Crystal record: WMo3O8 (R-3)

WMo3O8 was built from WIr3O8 (R-3; itself made from IrO2 by substitution) by replacing Ir by Mo.

Method
VASP relaxed the cell in PBEsol, with PBE PAW potentials (O, Mo_sv, W_sv), a 520 eV cutoff, Gaussian smearing of 0.1 eV. That geometry also served for LAK (VASP). A copy was also relaxed with the machine-learned potential MACE-MPA-0.

Computing times, on virtual CPUs of a shared server
Method | k-points | One run
PBEsol (VASP) | 7×7×7 | 6.9 min on 2 CPUs
LAK (VASP) | 7×7×7 | 5.4 min on 6 CPUs
MACE-MPA-0 | n/a | under 1 s on 1 CPU
One run is the wall time to compute the 12-atom cell from scratch, at fixed geometry with those k-points, plus any analysis of its bands, orbitals and charges, which differs between methods.

A machine-learned potential finds that this structure, once disturbed, distorts and gains at least 5 meV per atom. The density of states is a broadened average over interpolated bands, and can be 20% or more from the value at the Fermi level itself. PBEsol often misses the gap of magnetic compounds like this one. The spins were started parallel, and another order may lie lower.

Properties
Formation energy (eV/atom): PBEsol gives −1.748
Spin moment per atom (μB): PBEsol gives 0.60, LAK gives 0.67
Volume per atom (Å³): PBEsol gives 10.30, MACE-MPA-0 gives 11.51
Bulk modulus (GPa): MACE-MPA-0 gives 234
Density of states within 0.4 eV of E_F (states/eV per atom): PBEsol gives 0.49, LAK gives 0.20

It has no band gap in PBEsol, and the states at the Fermi level are mainly Mo d and W d.

Stability
At 0 K, MACE-MPA-0 finds no imaginary vibration at the zone centre.

Structure
The crystal is trigonal (R-3). Its primitive cell in POSCAR format:
WMo3O8
1.0
3.5047 2.0235 2.9036
-3.5047 2.0235 2.9036
0 -4.0469 2.9036
O W Mo
8 1 3
Direct
0.1556 0.8501 0.338
0.8501 0.338 0.1556
0.338 0.1556 0.8501
0.6539 0.6539 0.6539
0.8444 0.1499 0.662
0.1499 0.662 0.8444
0.662 0.8444 0.1499
0.3461 0.3461 0.3461
0 0 0
0.5 0.5 0
0.5 0 0.5
0 0.5 0.5